Relaxed structures: MoCo3

In MoCo3, one Mo atom in 6 was replaced by Al, As or Ir. All runs used one cell of 24 atoms, in which the atoms and the lattice relaxed.

MoCo3 (P63/mmc), spin-polarized, relaxed in HISS (doubtful):
{"group": "P6_3/mmc", "cell": {"a": 5.322, "c": 4.282}, "sites": [["Co", "6h", 0.1656, 0.3312, 0.25], ["Mo", "2d", "1/3", "2/3", 0.75]]}

Al substituting for Mo in MoCo3 (P63/mmc), 1 in 6, spin-polarized, relaxed in r2SCAN:
{"group": "R32", "cell": {"a": 8.748, "c": 12.182}, "sites": [["Al", "3a", 0, 0, 0], ["Co", "9d", 0, 0.5059, 0], ["Co", "9e", 0, 0.8289, 0.5], ["Co", "18f", 0.0001, 0.8291, 0.1671], ["Co", "18f", 0.0003, 0.5043, 0.3332], ["Mo", "6c", 0, 0, 0.3318], ["Mo", "9e", 0, 0.3329, 0.5]]}

Al substituting for Mo in MoCo3 (P63/mmc), 1 in 6, spin-polarized, relaxed in PBEsol:
{"group": "R32", "cell": {"a": 8.699, "c": 12.085}, "sites": [["Al", "3b", 0, 0, 0.5], ["Co", "9d", 0, 0.8275, 0], ["Co", "9e", 0, 0.5061, 0.5], ["Co", "18f", 0.0002, 0.8277, 0.3328], ["Co", "18f", 0.0006, 0.5052, 0.8333], ["Mo", "6c", 0, 0, 0.1687], ["Mo", "9d", 0, 0.3328, 0]]}

Al substituting for Mo in MoCo3 (P63/mmc), 1 in 6, spin-polarized, relaxed in HISS (doubtful):
{"group": "R32", "cell": {"a": 9.253, "c": 12.917}, "sites": [["Al", "3a", 0, 0, 0], ["Co", "9d", 0, 0.5082, 0], ["Co", "9e", 0, 0.7915, 0.5], ["Co", "18f", 0.008, 0.4946, 0.6606], ["Co", "18f", 0.0161, 0.8532, 0.8319], ["Mo", "6c", 0, 0, 0.3666], ["Mo", "9e", 0, 0.312, 0.5]]}

As substituting for Mo in MoCo3 (P63/mmc), 1 in 6, spin-polarized, relaxed in r2SCAN:
{"group": "R32", "cell": {"a": 8.747, "c": 12.239}, "sites": [["As", "3b", 0, 0, 0.5], ["Co", "9d", 0, 0.8289, 0], ["Co", "9e", 0, 0.5059, 0.5], ["Co", "18f", 0.0001, 0.831, 0.3344], ["Co", "18f", 0.0012, 0.5039, 0.8337], ["Mo", "6c", 0, 0, 0.1677], ["Mo", "9d", 0, 0.3303, 0]]}

As substituting for Mo in MoCo3 (P63/mmc), 1 in 6, spin-polarized, relaxed in PBEsol:
{"group": "R32", "cell": {"a": 8.709, "c": 12.078}, "sites": [["As", "3b", 0, 0, 0.5], ["Co", "9d", 0, 0.827, 0], ["Co", "9e", 0, 0.5061, 0.5], ["Co", "18f", 0.0007, 0.8298, 0.3339], ["Co", "18f", 0.0012, 0.5047, 0.8337], ["Mo", "6c", 0, 0, 0.1675], ["Mo", "9d", 0, 0.3303, 0]]}

As substituting for Mo in MoCo3 (P63/mmc), 1 in 6, spin-polarized, relaxed in HSE06 (doubtful):
{"group": "R32", "cell": {"a": 9.111, "c": 12.93}, "sites": [["As", "3b", 0, 0, 0.5], ["Co", "9d", 0, 0.8222, 0], ["Co", "9e", 0, 0.501, 0.5], ["Co", "18f", 0.0035, 0.4982, 0.1635], ["Co", "18f", 0.0042, 0.8337, 0.3292], ["Mo", "6c", 0, 0, 0.1565], ["Mo", "9d", 0, 0.3238, 0]]}

Ir substituting for Mo in MoCo3 (P63/mmc), 1 in 6, spin-polarized, relaxed in r2SCAN:
{"group": "R32", "cell": {"a": 8.768, "c": 12.317}, "sites": [["Co", "9d", 0, 0.5045, 0], ["Co", "9e", 0, 0.8299, 0.5], ["Co", "18f", 0, 0.8308, 0.8342], ["Co", "18f", 0.0014, 0.5042, 0.3339], ["Ir", "3a", 0, 0, 0], ["Mo", "6c", 0, 0, 0.3334], ["Mo", "9e", 0, 0.3317, 0.5]]}

Ir substituting for Mo in MoCo3 (P63/mmc), 1 in 6, spin-polarized, relaxed in PBEsol:
{"group": "R32", "cell": {"a": 8.73, "c": 12.1}, "sites": [["Co", "9d", 0, 0.8277, 0], ["Co", "9e", 0, 0.5053, 0.5], ["Co", "18f", 0.0002, 0.8315, 0.3338], ["Co", "18f", 0.0003, 0.5051, 0.8338], ["Ir", "3b", 0, 0, 0.5], ["Mo", "6c", 0, 0, 0.1651], ["Mo", "9d", 0, 0.3315, 0]]}
